Ni2Zn2Nb2O9 (P-3c1)

The starting structure is that of Mg2Ni2Ta2O9 (P-3c1), with Ta replaced by Nb, and Mg replaced by Zn.

VASP relaxed the atoms and the lattice in PBE+U, with PBE PAW potentials (O, Ni_pv, Zn, Nb_pv), a 520 eV cutoff, Gaussian smearing of 0.05 eV, U = 6.2 eV on Ni d and 5×5×2 k-points along the computed cell's own vectors. r2SCAN was run once at that geometry, with no U, from the same starting spins. The spins are collinear and spin–orbit coupling is left out, so no moment has an orbital part. An atom's moment is the part within a sphere round it, so the atoms' moments needn't add up to the cell's. In a test, such moments on V to Ni lay typically 0.2 to 0.4 μB from measured ordered moments. In a test, a search of spin orders like the one below ended with antiparallel spins for three in four known antiferromagnets, and with parallel ones for seven in eight ferromagnets.

Computing times, on virtual CPUs of a shared server
Method | k-points | Work | Runs | Total CPU time
PBE+U (VASP) | 5×5×2 | 1 cell of 30 atoms, relaxed | 6 | 4.6 h
r2SCAN (VASP) | 5×5×2 | 1 cell of 30 atoms, fixed geometry | 1 | 95 min
A total includes any relaxation, mostly from another method's geometry, and further runs for band edges, spin states, other properties or references, whose cells and meshes can differ.

The PBE+U formation energy is against the pure elements, each relaxed by the same method but with no U on Ni. It includes the fitted corrections of Wang et al. (2021) that the Materials Project uses: −0.687 eV for each O and −2.541 eV for each Ni. In a test on known compounds, such values lay typically 0.05 eV per atom from measured enthalpies, and over 0.18 in one case of ten. It doesn't show whether the crystal is stable against other compounds.

The crystal is trigonal (P-3c1). Its 30-atom cell in JSON:
{"lattice_angstrom": [[5.2312, 0.0, 0.0], [-2.6156, 4.5303, 0.0], [0.0, 0.0, 14.2561]], "species": ["O", "O", "O", "O", "O", "O", "O", "O", "O", "O", "O", "O", "O", "O", "O", "O", "O", "O", "Ni", "Ni", "Ni", "Ni", "Zn", "Zn", "Zn", "Zn", "Nb", "Nb", "Nb", "Nb"], "fractional": [[0.3402, 0.0158, 0.4182], [0.6756, 0.6598, 0.4182], [0.9842, 0.3244, 0.4182], [0.6756, 0.0158, 0.9182], [0.3402, 0.3244, 0.9182], [0.9842, 0.6598, 0.9182], [0.6598, 0.9842, 0.5818], [0.3244, 0.3402, 0.5818], [0.0158, 0.6756, 0.5818], [0.3244, 0.9842, 0.0818], [0.6598, 0.6756, 0.0818], [0.0158, 0.3402, 0.0818], [0.2849, 0.2849, 0.25], [0.0, 0.7151, 0.25], [0.7151, 0.0, 0.25], [0.0, 0.2849, 0.75], [0.2849, 0.0, 0.75], [0.7151, 0.7151, 0.75], [0.3333, 0.6667, 0.4925], [0.3333, 0.6667, 0.9925], [0.6667, 0.3333, 0.5075], [0.6667, 0.3333, 0.0075], [0.3333, 0.6667, 0.209], [0.3333, 0.6667, 0.709], [0.6667, 0.3333, 0.791], [0.6667, 0.3333, 0.291], [0.0, 0.0, 0.1369], [0.0, 0.0, 0.6369], [0.0, 0.0, 0.8631], [0.0, 0.0, 0.3631]]}

Spin moments in μB, in the same order of atoms:
PBE+U: 0.00 0.00 0.00 0.00 0.00 0.00 0.00 0.00 0.00 0.00 0.00 0.00 0.00 0.00 0.00 0.00 0.00 0.00 1.79 −1.79 −1.79 1.79 0.00 0.00 0.00 0.00 −0.01 0.01 0.01 −0.01
r2SCAN: 0.00 0.00 0.00 0.00 0.00 0.00 0.00 0.00 0.00 0.00 0.00 0.00 0.00 0.00 0.00 0.00 0.00 0.00 1.67 −1.67 −1.67 1.67 0.00 0.00 0.00 0.00 −0.01 0.01 0.01 −0.01

Property | Method and value
Net spin moment of the 30-atom cell | PBE+U gives 0.00 μB, r2SCAN gives 0.00 μB
Formation energy | PBE+U gives −2.211 eV/atom
Volume | PBE+U gives 11.26 Å³ per atom

In PBE+U the state given has antiparallel spins that cancel, and a gap at the computed k-points. Its spins started with sizes of 3 μB on Ni. The crystal was first relaxed from a start with parallel spins, and two other patterns of signs were then tried at that geometry. The lower lay 7 meV per atom of Ni below the first state, so it was relaxed in its turn and is the one given. The first had parallel spins, with a net moment of 8.00 μB for this cell. So small a difference leaves the true order open. The relaxation kept the symmetry of the atoms and their starting spins. Any distortions of under 0.02 Å were then averaged out.